Relaxed structures: MgCoGe

In MgCoGe, every Ge atom was replaced by Ga, Sn or Pb. Each began in the structure of MgCoGe, and the atoms and the lattice relaxed within its symmetry.

MgCoGe (P4/nmm), relaxed in PBEsol (our DFT code):
{"group": "P4/nmm", "origin": 2, "cell": {"a": 3.844, "c": 6.114}, "sites": [["Co", "2a", 0.25, 0.75, 0], ["Ge", "2c", 0.25, 0.25, 0.2234], ["Mg", "2c", 0.25, 0.25, 0.6785]]}

MgCoGe (P4/nmm), relaxed in HSE06 (our DFT code):
{"group": "P4/nmm", "origin": 2, "cell": {"a": 3.873, "c": 6.064}, "sites": [["Co", "2a", 0.25, 0.75, 0], ["Ge", "2c", 0.25, 0.25, 0.2202], ["Mg", "2c", 0.25, 0.25, 0.6849]]}

MgCoGe (P4/nmm), relaxed in vdW-DF2 (SIESTA):
{"group": "P4/nmm", "origin": 2, "cell": {"a": 4.025, "c": 6.14}, "sites": [["Co", "2a", 0.25, 0.75, 0], ["Ge", "2c", 0.25, 0.25, 0.2344], ["Mg", "2c", 0.25, 0.25, 0.6897]]}

MgCoGa (P4/nmm), relaxed in r2SCAN (our DFT code):
{"group": "P4/nmm", "origin": 2, "cell": {"a": 3.957, "c": 5.997}, "sites": [["Co", "2a", 0.25, 0.75, 0], ["Ga", "2c", 0.25, 0.25, 0.2136], ["Mg", "2c", 0.25, 0.25, 0.693]]}

MgCoGa (P4/nmm), relaxed in HSE06 (our DFT code):
{"group": "P4/nmm", "origin": 2, "cell": {"a": 4.007, "c": 5.933}, "sites": [["Co", "2a", 0.25, 0.75, 0], ["Ga", "2c", 0.25, 0.25, 0.206], ["Mg", "2c", 0.25, 0.25, 0.7004]]}

MgCoSn (P4/nmm), spin-polarized, relaxed in r2SCAN (our DFT code) (doubtful):
{"group": "P4/nmm", "origin": 2, "cell": {"a": 4.244, "c": 6.137}, "sites": [["Co", "2a", 0.25, 0.75, 0], ["Mg", "2c", 0.25, 0.25, 0.7208], ["Sn", "2c", 0.25, 0.25, 0.2352]]}

MgCoSn (P4/nmm), spin-polarized, relaxed in HSE06 (our DFT code) (doubtful):
{"group": "P4/nmm", "origin": 2, "cell": {"a": 4.203, "c": 6.602}, "sites": [["Co", "2a", 0.25, 0.75, 0], ["Mg", "2c", 0.25, 0.25, 0.6959], ["Sn", "2c", 0.25, 0.25, 0.2545]]}

MgCoPb (P4/nmm), relaxed in r2SCAN (our DFT code):
{"group": "P4/nmm", "origin": 2, "cell": {"a": 4.213, "c": 6.352}, "sites": [["Co", "2a", 0.25, 0.75, 0], ["Mg", "2c", 0.25, 0.25, 0.739], ["Pb", "2c", 0.25, 0.25, 0.2617]]}

MgCoPb (P4/nmm), relaxed in HSE06 (our DFT code):
{"group": "P4/nmm", "origin": 2, "cell": {"a": 4.221, "c": 6.304}, "sites": [["Co", "2a", 0.25, 0.75, 0], ["Mg", "2c", 0.25, 0.25, 0.7438], ["Pb", "2c", 0.25, 0.25, 0.2594]]}

MgCoPb (P4/nmm), relaxed in vdW-DF2 (SIESTA):
{"group": "P4/nmm", "origin": 2, "cell": {"a": 4.399, "c": 6.527}, "sites": [["Co", "2a", 0.25, 0.75, 0], ["Mg", "2c", 0.25, 0.25, 0.7621], ["Pb", "2c", 0.25, 0.25, 0.2782]]}

MgCoSn (P4/nmm), held on the lattice of MgCoGe, relaxed in PBEsol (our DFT code):
{"group": "P4/nmm", "origin": 2, "cell": {"a": 3.844, "c": 6.114}, "sites": [["Co", "2a", 0.25, 0.75, 0], ["Mg", "2c", 0.25, 0.25, 0.7098], ["Sn", "2c", 0.25, 0.25, 0.2589]]}

MgCoSn (P4/nmm), held on the lattice of MgCoGe, relaxed in r2SCAN (our DFT code):
{"group": "P4/nmm", "origin": 2, "cell": {"a": 3.856, "c": 6.115}, "sites": [["Co", "2a", 0.25, 0.75, 0], ["Mg", "2c", 0.25, 0.25, 0.7117], ["Sn", "2c", 0.25, 0.25, 0.2584]]}

MgCoSn (P4/nmm), held on the lattice of MgCoGe, relaxed in HSE06 (our DFT code):
{"group": "P4/nmm", "origin": 2, "cell": {"a": 3.872, "c": 6.063}, "sites": [["Co", "2a", 0.25, 0.75, 0], ["Mg", "2c", 0.25, 0.25, 0.7174], ["Sn", "2c", 0.25, 0.25, 0.2566]]}
